Relaxed structures: SrHOI

One point defect at a time was put into SrHOI: H vacancy; O vacancy; Sr vacancy. The perfect cell has 32 atoms. Its lattice was held, and the atoms relaxed.

SrHOI (C2/m), relaxed in PBEsol:
{"group": "C2/m", "cell": {"a": 11.992, "b": 4.343, "c": 7.501, "beta": 109.1}, "sites": [["H", "4i", 0.0748, 0.5, 0.3745], ["I", "4i", 0.0992, 0, 0.8059], ["O", "4i", 0.1596, 0.5, 0.3942], ["Sr", "4i", 0.2042, 0, 0.2814]]}

A neutral H vacancy in SrHOI (C2/m), 32-atom cell, spin-polarized, relaxed in PBEsol:
31
Lattice="2.3823 4.3432 -7.1129 2.3823 -4.3432 -7.1129 -11.9911 0 0.1213" pbc="T T T"
I 3.098 0 -12.848
Sr -5.589 0 -11.939
H -1.212 0 -11.53
O -0.24 0 -11.416
O 1.424 -2.171 -9.913
O 1.424 2.171 -9.913
H 2.394 -2.196 -9.797
H 2.394 2.196 -9.797
O -5.258 0 -9.544
Sr 0.584 0 -9.134
Sr -5.354 -2.287 -8.982
Sr -5.354 2.287 -8.982
I -7.773 0 -8.568
I -1.953 -2.151 -8.457
I -1.953 2.151 -8.457
I 0.782 0 -5.789
I -5.269 -2.249 -5.611
I -5.269 2.249 -5.611
Sr -1.824 -2.17 -5.104
Sr -7.717 0 -5.076
Sr -1.824 2.17 -5.104
H -3.592 0 -4.433
H -9.599 -1.999 -4.309
O -2.625 0 -4.293
H -9.599 1.999 -4.309
O -8.63 -2.06 -4.197
O -8.63 2.06 -4.197
O -6.832 0 -2.809
H -5.864 0 -2.68
Sr -1.788 0 -1.99
I -10.354 0 -1.181

A neutral O vacancy in SrHOI (C2/m), 32-atom cell, relaxed in PBEsol:
31
Lattice="2.3823 4.3432 -7.1129 2.3823 -4.3432 -7.1129 -11.9911 0 0.1213" pbc="T T T"
I 3.155 0 -12.82
Sr -5.442 0 -12.179
H -1.201 0 -11.455
O -0.227 0 -11.367
O 1.431 -2.174 -9.882
H -4.716 0 -9.883
O 1.431 2.174 -9.882
H 2.401 -2.177 -9.754
H 2.401 2.177 -9.754
Sr 0.626 0 -9.074
Sr -5.315 -2.171 -9.035
Sr -5.315 2.171 -9.035
I -1.941 -2.165 -8.43
I -7.899 0 -8.394
I -1.941 2.165 -8.43
I -5.244 -2.181 -5.659
I 0.769 0 -5.704
I -5.244 2.181 -5.659
Sr -1.81 -2.174 -5.065
Sr -1.81 2.174 -5.065
Sr -7.792 0 -5.025
H -3.585 0 -4.399
H -9.544 -2.183 -4.3
O -2.617 0 -4.264
H -9.544 2.183 -4.3
O -8.571 -2.178 -4.207
O -8.571 2.178 -4.207
O -6.92 0 -2.733
H -5.951 0 -2.601
Sr -1.77 0 -1.967
I -10.279 0 -1.308

A neutral Sr vacancy in SrHOI (C2/m), 32-atom cell, spin-polarized, relaxed in PBEsol:
31
Lattice="2.3823 4.3432 -7.1129 2.3823 -4.3432 -7.1129 -11.9911 0 0.1213" pbc="T T T"
I 3.226 0 -12.912
H -1.238 0 -11.543
O -0.264 0 -11.454
O 1.479 -2.169 -10.052
O 1.479 2.169 -10.052
H 2.454 -2.157 -9.981
H 2.454 2.157 -9.981
H -3.424 0 -9.5
O -4.387 0 -9.361
Sr 0.701 0 -9.209
Sr -5.26 -2.125 -9.001
Sr -5.26 2.125 -9.001
I -1.83 -2.25 -8.517
I -1.83 2.25 -8.517
I -7.952 0 -8.311
I 0.612 0 -5.905
I -5.361 -2.255 -5.636
I -5.361 2.255 -5.636
Sr -1.883 -2.175 -5.18
Sr -1.883 2.175 -5.18
Sr -8.007 0 -4.95
H -3.63 0 -4.418
O -2.656 0 -4.341
H -9.762 -2.343 -4.124
H -9.762 2.343 -4.124
O -9.033 -1.798 -3.771
O -9.033 1.798 -3.771
O -6.908 0 -2.757
H -5.934 0 -2.705
Sr -1.673 0 -2.094
I -10.253 0 -1.559
